Relaxed structures: CaYAgAl

One point defect at a time was put into CaYAgAl: Y vacancy; Ag vacancy; Al-on-Ag antisite. The perfect cell has 32 atoms. Its lattice was held, and the atoms relaxed.

CaYAgAl (F-43m), relaxed in PBEsol:
{"group": "F-43m", "cell": {"a": 7.238}, "sites": [["Ag", "4d", 0.25, 0.25, 0.75], ["Al", "4c", 0.25, 0.25, 0.25], ["Ca", "4a", 0, 0, 0], ["Y", "4b", 0, 0, 0.5]]}

A neutral Y vacancy in CaYAgAl (F-43m), 32-atom cell, relaxed in r2SCAN:
{"group": "F-43m", "cell": {"a": 14.645}, "sites": [["Ag", "16e", 0.1181, 0.1181, 0.6181], ["Ag", "16e", 0.125, 0.125, 0.125], ["Al", "16e", 0.1223, 0.1223, 0.8777], ["Al", "16e", 0.1256, 0.1256, 0.3744], ["Ca", "4a", 0, 0, 0], ["Ca", "4b", 0, 0, 0.5], ["Ca", "24g", 0.0083, 0.25, 0.75], ["Y", "4c", 0.25, 0.25, 0.25], ["Y", "24f", 0, 0, 0.249]]}

A neutral Y vacancy in CaYAgAl (F-43m), 32-atom cell, relaxed in PBEsol:
{"group": "F-43m", "cell": {"a": 14.475}, "sites": [["Ag", "16e", 0.1185, 0.1185, 0.6185], ["Ag", "16e", 0.1254, 0.1254, 0.1254], ["Al", "16e", 0.123, 0.123, 0.877], ["Al", "16e", 0.1255, 0.1255, 0.3745], ["Ca", "4a", 0, 0, 0], ["Ca", "4b", 0, 0, 0.5], ["Ca", "24g", 0.0078, 0.25, 0.75], ["Y", "4c", 0.25, 0.25, 0.25], ["Y", "24f", 0, 0, 0.249]]}

A neutral Ag vacancy in CaYAgAl (F-43m), 32-atom cell, relaxed in r2SCAN:
{"group": "F-43m", "cell": {"a": 14.645}, "sites": [["Ag", "4c", 0.25, 0.25, 0.25], ["Ag", "24f", 0, 0, 0.2507], ["Al", "4a", 0, 0, 0], ["Al", "4b", 0, 0, 0.5], ["Al", "24g", 0.0002, 0.25, 0.25], ["Ca", "16e", 0.1252, 0.1252, 0.1252], ["Ca", "16e", 0.1273, 0.1273, 0.6273], ["Y", "16e", 0.1246, 0.1246, 0.8754], ["Y", "16e", 0.1248, 0.1248, 0.3752]]}

A neutral Ag vacancy in CaYAgAl (F-43m), 32-atom cell, relaxed in PBEsol:
{"group": "F-43m", "cell": {"a": 14.475}, "sites": [["Ag", "4c", 0.25, 0.25, 0.25], ["Ag", "24f", 0, 0, 0.2508], ["Al", "4a", 0, 0, 0], ["Al", "4b", 0, 0, 0.5], ["Al", "24g", 0.0011, 0.25, 0.25], ["Ca", "16e", 0.1251, 0.1251, 0.1251], ["Ca", "16e", 0.1279, 0.1279, 0.6279], ["Y", "16e", 0.1246, 0.1246, 0.8754], ["Y", "16e", 0.1246, 0.1246, 0.3754]]}

A neutral Al-on-Ag antisite in CaYAgAl (F-43m), 32-atom cell, relaxed in r2SCAN:
{"group": "F-43m", "cell": {"a": 14.645}, "sites": [["Ag", "4c", 0.25, 0.25, 0.25], ["Ag", "24f", 0, 0, 0.25], ["Al", "4a", 0, 0, 0], ["Al", "4b", 0, 0, 0.5], ["Al", "4d", 0.25, 0.25, 0.75], ["Al", "24g", 0.0012, 0.25, 0.75], ["Ca", "16e", 0.1239, 0.1239, 0.6239], ["Ca", "16e", 0.125, 0.125, 0.125], ["Y", "16e", 0.1249, 0.1249, 0.8751], ["Y", "16e", 0.1254, 0.1254, 0.3746]]}

A neutral Al-on-Ag antisite in CaYAgAl (F-43m), 32-atom cell, relaxed in PBEsol:
{"group": "F-43m", "cell": {"a": 14.475}, "sites": [["Ag", "4c", 0.25, 0.25, 0.25], ["Ag", "24f", 0, 0, 0.25], ["Al", "4a", 0, 0, 0], ["Al", "4b", 0, 0, 0.5], ["Al", "4d", 0.25, 0.25, 0.75], ["Al", "24g", 0.0014, 0.25, 0.75], ["Ca", "16e", 0.1239, 0.1239, 0.6239], ["Ca", "16e", 0.1251, 0.1251, 0.1251], ["Y", "16e", 0.1248, 0.1248, 0.8752], ["Y", "16e", 0.1254, 0.1254, 0.3746]]}
